Relaxed structures: NbN

In NbN, one Nb atom in 18 was replaced by Al, Zn or Re. All runs used one cell of 36 atoms, in which the atoms and the lattice relaxed.

NbN (P63/mmc), relaxed in r2SCAN+SOC:
{"group": "P6_3/mmc", "cell": {"a": 2.97, "c": 5.579}, "sites": [["N", "2a", 0, 0, 0], ["Nb", "2c", "1/3", "2/3", 0.25]]}

Al substituting for Nb in NbN (P63/mmc), 1 in 18, relaxed in r2SCAN:
{"group": "R3m", "cell": {"a": 8.897, "c": 16.658}, "sites": [["Al", "3a", 0, 0, 0.0275], ["N", "9b", 0.216, 0.108, 0.1105], ["N", "9b", 0.2165, 0.1083, 0.9449], ["N", "9b", 0.2211, 0.1106, 0.2775], ["N", "9b", 0.2216, 0.1108, 0.4446], ["N", "9b", 0.2218, 0.1109, 0.6114], ["N", "9b", 0.2221, 0.111, 0.7777], ["Nb", "3a", 0, 0, 0.3612], ["Nb", "3a", 0, 0, 0.6948], ["Nb", "9b", 0.1099, 0.555, 0.195], ["Nb", "9b", 0.1102, 0.5551, 0.5278], ["Nb", "9b", 0.1105, 0.5552, 0.8606], ["Nb", "18c", 0.0007, 0.3326, 0.0277]]}

Al substituting for Nb in NbN (P63/mmc), 1 in 18, relaxed in PBEsol:
{"group": "R3m", "cell": {"a": 8.864, "c": 16.455}, "sites": [["Al", "3a", 0, 0, 0.0276], ["N", "9b", 0.2163, 0.1082, 0.1107], ["N", "9b", 0.2168, 0.1084, 0.9447], ["N", "9b", 0.2214, 0.1107, 0.2776], ["N", "9b", 0.2215, 0.1108, 0.6114], ["N", "9b", 0.2217, 0.1109, 0.4446], ["N", "9b", 0.2222, 0.1111, 0.7776], ["Nb", "3a", 0, 0, 0.3613], ["Nb", "3a", 0, 0, 0.6947], ["Nb", "9b", 0.1099, 0.555, 0.1949], ["Nb", "9b", 0.1103, 0.5551, 0.5277], ["Nb", "9b", 0.1105, 0.5553, 0.8608], ["Nb", "18c", 0.0005, 0.3328, 0.0277]]}

Al substituting for Nb in NbN (P63/mmc), 1 in 18, relaxed in r2SCAN+SOC:
{"group": "R3m", "cell": {"a": 8.897, "c": 16.657}, "sites": [["Al", "3a", 0, 0, 0.0275], ["N", "9b", 0.216, 0.108, 0.1105], ["N", "9b", 0.2164, 0.1082, 0.9449], ["N", "9b", 0.2211, 0.1106, 0.2775], ["N", "9b", 0.2216, 0.1108, 0.4446], ["N", "9b", 0.2218, 0.1109, 0.6114], ["N", "9b", 0.2221, 0.111, 0.7777], ["Nb", "3a", 0, 0, 0.3613], ["Nb", "3a", 0, 0, 0.6948], ["Nb", "9b", 0.1099, 0.555, 0.195], ["Nb", "9b", 0.1102, 0.5551, 0.5278], ["Nb", "9b", 0.1106, 0.5553, 0.8605], ["Nb", "18c", 0.0006, 0.3346, 0.6944]]}

Al substituting for Nb in NbN (P63/mmc), 1 in 18, relaxed in HSE06:
{"group": "R3m", "cell": {"a": 8.843, "c": 16.541}, "sites": [["Al", "3a", 0, 0, 0.0274], ["N", "9b", 0.2164, 0.1082, 0.1107], ["N", "9b", 0.2169, 0.1084, 0.9447], ["N", "9b", 0.2208, 0.1104, 0.2775], ["N", "9b", 0.2214, 0.1107, 0.4446], ["N", "9b", 0.2217, 0.1109, 0.6114], ["N", "9b", 0.2219, 0.111, 0.7778], ["Nb", "3a", 0, 0, 0.3612], ["Nb", "3a", 0, 0, 0.6949], ["Nb", "9b", 0.1099, 0.555, 0.195], ["Nb", "9b", 0.1099, 0.555, 0.5279], ["Nb", "9b", 0.1101, 0.5551, 0.8605], ["Nb", "18c", 0.0006, 0.3349, 0.6944]]}

Zn substituting for Nb in NbN (P63/mmc), 1 in 18, relaxed in r2SCAN:
{"group": "R3m", "cell": {"a": 8.92, "c": 16.663}, "sites": [["N", "9b", 0.22, 0.44, 0.6097], ["N", "9b", 0.2202, 0.4404, 0.7797], ["N", "9b", 0.221, 0.1105, 0.2775], ["N", "9b", 0.2218, 0.1109, 0.7779], ["N", "9b", 0.222, 0.111, 0.6112], ["N", "9b", 0.2221, 0.1111, 0.4439], ["Nb", "3a", 0, 0, 0.3609], ["Nb", "3a", 0, 0, 0.6945], ["Nb", "9b", 0.1108, 0.5554, 0.5292], ["Nb", "9b", 0.1109, 0.5554, 0.86], ["Nb", "9b", 0.1111, 0.2222, 0.5274], ["Nb", "18c", 0.0008, 0.3334, 0.6944], ["Zn", "3a", 0, 0, 0.0279]]}

Zn substituting for Nb in NbN (P63/mmc), 1 in 18, relaxed in PBEsol:
{"group": "R3m", "cell": {"a": 8.883, "c": 16.465}, "sites": [["N", "9b", 0.22, 0.44, 0.2762], ["N", "9b", 0.2202, 0.4403, 0.4466], ["N", "9b", 0.2212, 0.1106, 0.9443], ["N", "9b", 0.2217, 0.1108, 0.4446], ["N", "9b", 0.2217, 0.1109, 0.2778], ["N", "9b", 0.2222, 0.4444, 0.7772], ["Nb", "3a", 0, 0, 0.0276], ["Nb", "3a", 0, 0, 0.3611], ["Nb", "9b", 0.1109, 0.5555, 0.5269], ["Nb", "9b", 0.111, 0.2219, 0.1939], ["Nb", "9b", 0.1111, 0.2221, 0.5292], ["Nb", "18c", 0.0008, 0.3335, 0.3611], ["Zn", "3a", 0, 0, 0.6946]]}

Zn substituting for Nb in NbN (P63/mmc), 1 in 18, relaxed in r2SCAN+SOC:
{"group": "R3m", "cell": {"a": 8.92, "c": 16.662}, "sites": [["N", "9b", 0.22, 0.4401, 0.2765], ["N", "9b", 0.2201, 0.4402, 0.4463], ["N", "9b", 0.2209, 0.1105, 0.9441], ["N", "9b", 0.2218, 0.1109, 0.4446], ["N", "9b", 0.222, 0.111, 0.2779], ["N", "9b", 0.2221, 0.111, 0.1106], ["Nb", "3a", 0, 0, 0.0275], ["Nb", "3a", 0, 0, 0.3612], ["Nb", "9b", 0.1108, 0.5554, 0.196], ["Nb", "9b", 0.1109, 0.5554, 0.5266], ["Nb", "9b", 0.1111, 0.2221, 0.1941], ["Nb", "18c", 0.0006, 0.3334, 0.3611], ["Zn", "3a", 0, 0, 0.6945]]}

Zn substituting for Nb in NbN (P63/mmc), 1 in 18, relaxed in HSE06:
{"group": "R3m", "cell": {"a": 8.87, "c": 16.537}, "sites": [["N", "9b", 0.2198, 0.4396, 0.2765], ["N", "9b", 0.22, 0.44, 0.4463], ["N", "9b", 0.2205, 0.1102, 0.944], ["N", "9b", 0.2215, 0.1107, 0.4448], ["N", "9b", 0.2216, 0.1108, 0.1106], ["N", "9b", 0.222, 0.111, 0.2778], ["Nb", "3a", 0, 0, 0.0275], ["Nb", "3a", 0, 0, 0.3613], ["Nb", "9b", 0.1103, 0.5551, 0.1961], ["Nb", "9b", 0.1104, 0.5552, 0.5265], ["Nb", "9b", 0.1111, 0.5555, 0.8607], ["Nb", "18c", 0.0001, 0.3339, 0.0278], ["Zn", "3a", 0, 0, 0.6945]]}

Re substituting for Nb in NbN (P63/mmc), 1 in 18, relaxed in r2SCAN:
{"group": "R3m", "cell": {"a": 8.877, "c": 16.799}, "sites": [["N", "9b", 0.2153, 0.1077, 0.946], ["N", "9b", 0.2157, 0.1079, 0.1094], ["N", "9b", 0.2216, 0.4432, 0.444], ["N", "9b", 0.2217, 0.4434, 0.2784], ["N", "9b", 0.2219, 0.4438, 0.9445], ["N", "9b", 0.222, 0.4441, 0.111], ["Nb", "3a", 0, 0, 0.3612], ["Nb", "3a", 0, 0, 0.6944], ["Nb", "9b", 0.1099, 0.555, 0.8615], ["Nb", "9b", 0.1105, 0.5553, 0.5272], ["Nb", "9b", 0.1111, 0.2222, 0.5279], ["Nb", "18c", 0.0014, 0.3344, 0.6944], ["Re", "3a", 0, 0, 0.0279]]}

Re substituting for Nb in NbN (P63/mmc), 1 in 18, relaxed in PBEsol:
{"group": "R3m", "cell": {"a": 8.844, "c": 16.581}, "sites": [["N", "9b", 0.2152, 0.1076, 0.9458], ["N", "9b", 0.2156, 0.1078, 0.1095], ["N", "9b", 0.2216, 0.4431, 0.4441], ["N", "9b", 0.2217, 0.4435, 0.2784], ["N", "9b", 0.222, 0.444, 0.9444], ["N", "9b", 0.2221, 0.4442, 0.111], ["Nb", "3a", 0, 0, 0.3612], ["Nb", "3a", 0, 0, 0.6945], ["Nb", "9b", 0.1098, 0.5549, 0.8615], ["Nb", "9b", 0.1104, 0.5552, 0.5271], ["Nb", "9b", 0.1111, 0.5556, 0.1947], ["Nb", "18c", 0.0013, 0.3345, 0.6944], ["Re", "3a", 0, 0, 0.0279]]}

Re substituting for Nb in NbN (P63/mmc), 1 in 18, relaxed in r2SCAN+SOC:
{"group": "R3m", "cell": {"a": 8.877, "c": 16.799}, "sites": [["N", "9b", 0.2154, 0.1077, 0.946], ["N", "9b", 0.2159, 0.1079, 0.1094], ["N", "9b", 0.2216, 0.4433, 0.444], ["N", "9b", 0.2217, 0.4434, 0.2784], ["N", "9b", 0.2219, 0.4439, 0.9445], ["N", "9b", 0.222, 0.4441, 0.111], ["Nb", "3a", 0, 0, 0.3612], ["Nb", "3a", 0, 0, 0.6944], ["Nb", "9b", 0.1099, 0.5549, 0.8615], ["Nb", "9b", 0.1105, 0.5552, 0.5273], ["Nb", "9b", 0.1111, 0.2222, 0.5279], ["Nb", "18c", 0.0014, 0.3344, 0.6944], ["Re", "3a", 0, 0, 0.0279]]}

Re substituting for Nb in NbN (P63/mmc), 1 in 18, relaxed in HSE06:
{"group": "R3m", "cell": {"a": 8.823, "c": 16.667}, "sites": [["N", "9b", 0.2157, 0.1079, 0.9459], ["N", "9b", 0.2162, 0.1081, 0.1094], ["N", "9b", 0.2216, 0.4432, 0.444], ["N", "9b", 0.2217, 0.4433, 0.2785], ["N", "9b", 0.222, 0.444, 0.9444], ["N", "9b", 0.2221, 0.4442, 0.111], ["Nb", "3a", 0, 0, 0.3612], ["Nb", "3a", 0, 0, 0.6945], ["Nb", "9b", 0.11, 0.555, 0.8614], ["Nb", "9b", 0.1104, 0.5552, 0.5273], ["Nb", "9b", 0.1111, 0.2222, 0.5279], ["Nb", "18c", 0.0015, 0.3344, 0.6944], ["Re", "3a", 0, 0, 0.0279]]}
